Relaxed structures: TiMoSe4

In TiMoSe4 at 6 GPa, every Ti atom was replaced by Sn or Hf. Each began in the structure of TiMoSe4, and the atoms and the lattice relaxed at 6 GPa within its symmetry.

SnMoSe4 (P-6m2), at 6 GPa, relaxed in rev-vdW-DF2 (VASP):
{"group": "P-6m2", "cell": {"a": 3.459, "c": 11.937}, "sites": [["Mo", "1c", "1/3", "2/3", 0], ["Se", "2g", 0, 0, 0.1345], ["Se", "2h", "1/3", "2/3", 0.3495], ["Sn", "1b", 0, 0, 0.5]]}

HfMoSe4 (P-6m2), at 6 GPa, relaxed in rev-vdW-DF2 (VASP):
{"group": "P-6m2", "cell": {"a": 3.401, "c": 12.138}, "sites": [["Hf", "1b", 0, 0, 0.5], ["Mo", "1c", "1/3", "2/3", 0], ["Se", "2g", 0, 0, 0.1337], ["Se", "2h", "1/3", "2/3", 0.3574]]}
